Relaxed structures: Mg4SeTe3

In Mg4SeTe3, one Se atom in 4 was replaced by P or As. All runs used one cell of 32 atoms, in which the atoms and the lattice relaxed.

P substituting for Se in Mg4SeTe3 (P-4m2), 1 in 4, spin-polarized, relaxed in PBEsol (VASP):
{"group": "I-4m2", "cell": {"a": 9.072, "c": 24.337}, "sites": [["Mg", "8i", 0, 0.2477, 0.4452], ["Mg", "8i", 0, 0.2484, 0.1841], ["Mg", "8i", 0, 0.251, 0.9527], ["Mg", "8i", 0, 0.2523, 0.683], ["P", "2a", 0, 0, 0], ["Se", "2b", 0, 0, 0.5], ["Se", "4f", 0, 0.5, 0.0036], ["Te", "2c", 0, 0.5, 0.25], ["Te", "2d", 0, 0.5, 0.75], ["Te", "4e", 0, 0, 0.2516], ["Te", "16j", 0.245, 0.249, 0.8825]]}

As substituting for Se in Mg4SeTe3 (P-4m2), 1 in 4, spin-polarized, relaxed in PBEsol (VASP):
{"group": "I-4m2", "cell": {"a": 9.083, "c": 24.441}, "sites": [["As", "2a", 0, 0, 0], ["Mg", "8i", 0, 0.2468, 0.4449], ["Mg", "8i", 0, 0.2491, 0.1839], ["Mg", "8i", 0, 0.2511, 0.6839], ["Mg", "8i", 0, 0.2569, 0.9509], ["Se", "2b", 0, 0, 0.5], ["Se", "4f", 0, 0.5, 0.0045], ["Te", "2c", 0, 0.5, 0.25], ["Te", "2d", 0, 0.5, 0.75], ["Te", "4e", 0, 0, 0.2506], ["Te", "16j", 0.2462, 0.2502, 0.8818]]}
